Relaxed structures: Ti2NAs

In Ti2NAs, every As atom was replaced by P or Sb. Each began in the structure of Ti2NAs, and the atoms and the lattice relaxed within its symmetry.

Ti2NAs (R3m), relaxed in vdW-DF3-opt1 (Quantum ESPRESSO):
{"group": "R3m", "cell": {"a": 3.156, "c": 17.645}, "sites": [["As", "3a", 0, 0, 0.4383], ["N", "3a", 0, 0, 0.6077], ["Ti", "3a", 0, 0, 0.2094], ["Ti", "3a", 0, 0, 0.9999]]}

Ti2NAs (R3m), relaxed in LDA (VASP):
{"group": "R3m", "cell": {"a": 3.117, "c": 17.493}, "sites": [["As", "3a", 0, 0, 0.4384], ["N", "3a", 0, 0, 0.6074], ["Ti", "3a", 0, 0, 0.2096], ["Ti", "3a", 0, 0, 0.9999]]}

Ti2NAs (R3m), relaxed in r2SCAN+SOC (our DFT code):
{"group": "R3m", "cell": {"a": 3.175, "c": 17.623}, "sites": [["As", "3a", 0, 0, 0.5618], ["N", "3a", 0, 0, 0.3917], ["Ti", "3a", 0, 0, 0.7915], ["Ti", "3a", 0, 0, 0.9998]]}

Ti2NAs (R3m), relaxed in HSE06 (our DFT code):
{"group": "R3m", "cell": {"a": 3.155, "c": 17.523}, "sites": [["As", "3a", 0, 0, 0.5617], ["N", "3a", 0, 0, 0.3919], ["Ti", "3a", 0, 0, 0.0001], ["Ti", "3a", 0, 0, 0.7912]]}

Ti2NAs (R3m), relaxed in HSE12 (our DFT code):
{"group": "R3m", "cell": {"a": 3.152, "c": 17.461}, "sites": [["As", "3a", 0, 0, 0.4383], ["N", "3a", 0, 0, 0.6083], ["Ti", "3a", 0, 0, 0.2086], ["Ti", "3a", 0, 0, 0]]}

Ti2NP (R3m), relaxed in PBEsol (our DFT code):
{"group": "R3m", "cell": {"a": 3.096, "c": 17.09}, "sites": [["N", "3a", 0, 0, 0.3925], ["P", "3a", 0, 0, 0.5617], ["Ti", "3a", 0, 0, 0.7945], ["Ti", "3a", 0, 0, 0.9961]]}

Ti2NP (R3m), relaxed in LDA (VASP):
{"group": "R3m", "cell": {"a": 3.076, "c": 16.984}, "sites": [["N", "3a", 0, 0, 0.6074], ["P", "3a", 0, 0, 0.4383], ["Ti", "3a", 0, 0, 0.0037], ["Ti", "3a", 0, 0, 0.2057]]}

Ti2NP (R3m), relaxed in r2SCAN+SOC (our DFT code):
{"group": "R3m", "cell": {"a": 3.133, "c": 17.135}, "sites": [["N", "3a", 0, 0, 0.6084], ["P", "3a", 0, 0, 0.4381], ["Ti", "3a", 0, 0, 0.004], ["Ti", "3a", 0, 0, 0.2047]]}

Ti2NP (R3m), relaxed in HSE06 (our DFT code):
{"group": "R3m", "cell": {"a": 3.112, "c": 17.027}, "sites": [["N", "3a", 0, 0, 0.6083], ["P", "3a", 0, 0, 0.4381], ["Ti", "3a", 0, 0, 0.004], ["Ti", "3a", 0, 0, 0.2048]]}

Ti2NP (R3m), relaxed in HSE12 (our DFT code):
{"group": "R3m", "cell": {"a": 3.109, "c": 16.976}, "sites": [["N", "3a", 0, 0, 0.3915], ["P", "3a", 0, 0, 0.5619], ["Ti", "3a", 0, 0, 0.7954], ["Ti", "3a", 0, 0, 0.9961]]}

Ti2NSb (R3m), relaxed in PBEsol (our DFT code):
{"group": "R3m", "cell": {"a": 3.205, "c": 19.072}, "sites": [["N", "3a", 0, 0, 0.6067], ["Sb", "3a", 0, 0, 0.4385], ["Ti", "3a", 0, 0, 0.2184], ["Ti", "3a", 0, 0, 0.9916]]}

Ti2NSb (R3m), relaxed in vdW-DF3-opt1 (Quantum ESPRESSO):
{"group": "R3m", "cell": {"a": 3.224, "c": 19.05}, "sites": [["N", "3a", 0, 0, 0.6069], ["Sb", "3a", 0, 0, 0.4384], ["Ti", "3a", 0, 0, 0.2182], ["Ti", "3a", 0, 0, 0.9917]]}

Ti2NSb (R3m), relaxed in LDA (VASP):
{"group": "R3m", "cell": {"a": 3.188, "c": 18.904}, "sites": [["N", "3a", 0, 0, 0.3933], ["Sb", "3a", 0, 0, 0.5615], ["Ti", "3a", 0, 0, 0.0085], ["Ti", "3a", 0, 0, 0.7816]]}

Ti2NSb (R3m), relaxed in r2SCAN+SOC (our DFT code):
{"group": "R3m", "cell": {"a": 3.239, "c": 19.117}, "sites": [["N", "3a", 0, 0, 0.3928], ["Sb", "3a", 0, 0, 0.5616], ["Ti", "3a", 0, 0, 0.0082], ["Ti", "3a", 0, 0, 0.7822]]}

Ti2NSb (R3m), relaxed in HSE06 (our DFT code):
{"group": "R3m", "cell": {"a": 3.223, "c": 18.967}, "sites": [["N", "3a", 0, 0, 0.607], ["Sb", "3a", 0, 0, 0.4385], ["Ti", "3a", 0, 0, 0.2181], ["Ti", "3a", 0, 0, 0.9916]]}

Ti2NSb (R3m), relaxed in HSE12 (our DFT code):
{"group": "R3m", "cell": {"a": 3.221, "c": 18.872}, "sites": [["N", "3a", 0, 0, 0.6071], ["Sb", "3a", 0, 0, 0.4385], ["Ti", "3a", 0, 0, 0.2179], ["Ti", "3a", 0, 0, 0.9917]]}

Ti2NP (R3m), held on the lattice of Ti2NAs, relaxed in r2SCAN (our DFT code):
{"group": "R3m", "cell": {"a": 3.175, "c": 17.626}, "sites": [["N", "3a", 0, 0, 0.6085], ["P", "3a", 0, 0, 0.438], ["Ti", "3a", 0, 0, 0.0037], ["Ti", "3a", 0, 0, 0.205]]}

Ti2NP (R3m), held on the lattice of Ti2NAs, relaxed in PBEsol (our DFT code):
{"group": "R3m", "cell": {"a": 3.137, "c": 17.612}, "sites": [["N", "3a", 0, 0, 0.3925], ["P", "3a", 0, 0, 0.5617], ["Ti", "3a", 0, 0, 0.7941], ["Ti", "3a", 0, 0, 0.9965]]}

Ti2NP (R3m), held on the lattice of Ti2NAs, relaxed in LDA (VASP):
{"group": "R3m", "cell": {"a": 3.117, "c": 17.494}, "sites": [["N", "3a", 0, 0, 0.6074], ["P", "3a", 0, 0, 0.4383], ["Ti", "3a", 0, 0, 0.0033], ["Ti", "3a", 0, 0, 0.2062]]}

Ti2NP (R3m), held on the lattice of Ti2NAs, relaxed in r2SCAN+SOC (our DFT code):
{"group": "R3m", "cell": {"a": 3.175, "c": 17.625}, "sites": [["N", "3a", 0, 0, 0.6085], ["P", "3a", 0, 0, 0.438], ["Ti", "3a", 0, 0, 0.0037], ["Ti", "3a", 0, 0, 0.205]]}

Ti2NP (R3m), held on the lattice of Ti2NAs, relaxed in HSE06 (our DFT code):
{"group": "R3m", "cell": {"a": 3.156, "c": 17.518}, "sites": [["N", "3a", 0, 0, 0.6084], ["P", "3a", 0, 0, 0.4381], ["Ti", "3a", 0, 0, 0.0036], ["Ti", "3a", 0, 0, 0.2051]]}

Ti2NP (R3m), held on the lattice of Ti2NAs, relaxed in HSE12 (our DFT code):
{"group": "R3m", "cell": {"a": 3.152, "c": 17.457}, "sites": [["N", "3a", 0, 0, 0.3913], ["P", "3a", 0, 0, 0.562], ["Ti", "3a", 0, 0, 0.7951], ["Ti", "3a", 0, 0, 0.9963]]}
